Relaxed structures: In4GaTe3Se2

Films of In4GaTe3Se2 with (010) faces were cut to different thicknesses. Each has the bulk's composition, and bare surfaces. Indices refer to the conventional cell of the ordered crystal (Cm). On the hexagonal axes of the simpler crystal in which Ga and In aren't told apart, (010) is of the type {11-20}. The in-plane lattice was held at the bulk's, and all atoms relaxed.

The (010) surface of In4GaTe3Se2 (R3m), 4.2 Å film, relaxed in PBEsol:
20
Lattice="17.3434 0.0007 0 -1.0243 7.2264 0 0 0 15.1073" pbc="T T F"
Te 11.707 3.437 6.125
Te 0.762 6.433 6.142
Te 4.728 3.634 6.205
Se 15.365 0.328 6.382
Se 8.737 0.583 6.47
In 16.721 3.38 6.517
Ga 9.658 5.677 6.781
In 3.141 1.408 7.364
In 13.087 5.487 7.537
In 6.361 5.77 7.546
In 13.6 1.873 7.571
In 6.873 2.156 7.561
In 2.629 5.021 7.743
Ga 10.17 2.064 8.326
Se 8.225 4.196 8.637
In 16.209 6.993 8.59
Se 14.853 3.941 8.726
Te 5.241 0.021 8.902
Te 1.274 2.82 8.966
Te 11.195 7.05 8.982

The (010) surface of In4GaTe3Se2 (R3m), 6.3 Å film, relaxed in PBEsol:
30
Lattice="17.3434 0.0007 0 -1.0243 7.2264 0 0 0 17.2147" pbc="T T F"
In 8.28 2.04 5.938
In 13.953 0.985 6.245
In 16.338 3.567 6.237
Te 11.244 3.3 6.394
Te 1.577 1.182 6.47
Te 4.321 4.439 6.451
Se 7.73 6.478 6.453
Se 14.664 5.926 6.673
In 2.55 6.512 6.971
Ga 9.5 5.08 7.171
In 17.107 0.033 8.607
Te 5.362 0.9 8.607
Ga 10.216 1.608 8.607
Se 15.144 2.257 8.607
In 2.966 2.851 8.607
Se 7.938 3.556 8.607
In 13.259 4.587 8.607
Te 0.742 4.812 8.607
In 6.083 5.627 8.607
Te 11.16 6.771 8.607
Ga 9.5 5.08 10.043
In 2.55 6.512 10.243
Se 14.664 5.926 10.542
Te 1.577 1.182 10.745
Te 11.244 3.3 10.821
Te 4.321 4.439 10.763
Se 7.73 6.478 10.761
In 13.953 0.985 10.969
In 16.338 3.567 10.978
In 8.28 2.04 11.277

The (010) surface of In4GaTe3Se2 (R3m), 8.4 Å film, relaxed in PBEsol:
40
Lattice="17.3434 0.0007 0 -1.0243 7.2264 0 0 0 19.322" pbc="T T F"
Te 4.519 4.471 6.129
Te 1.608 1.043 6.203
Te 11.287 3.524 6.262
In 14.002 0.937 6.433
In 7.045 2.283 6.381
Se 14.768 5.696 6.49
Se 8.041 6.883 6.46
In 16.453 3.241 6.585
In 2.603 6.419 7.024
Ga 9.555 5.197 7.386
In 3.09 2.765 8.096
Ga 10.079 1.631 8.193
In 6.242 5.751 8.168
In 13.057 4.723 8.259
In 16.225 6.989 8.346
Te 5.319 0.847 8.648
Se 8.101 3.737 8.746
Te 0.954 4.74 8.689
Te 11.193 6.875 8.725
Se 15.371 1.746 8.912
Se 14.859 5.359 10.41
Se 8.613 0.124 10.576
Te 1.466 1.127 10.633
Te 11.705 3.262 10.597
Te 4.807 4.46 10.674
In 16.737 3.375 10.976
In 13.569 1.11 11.063
Ga 9.567 5.244 11.129
In 6.754 2.138 11.154
In 2.577 6.379 11.226
Ga 10.068 1.584 11.936
In 3.115 2.806 12.298
In 15.941 6.854 12.737
Se 15.28 2.083 12.832
Se 8.553 3.27 12.862
In 13.49 4.551 12.889
In 6.533 5.897 12.941
Te 1.095 4.656 13.119
Te 10.774 7.137 13.06
Te 5.031 0.857 13.193
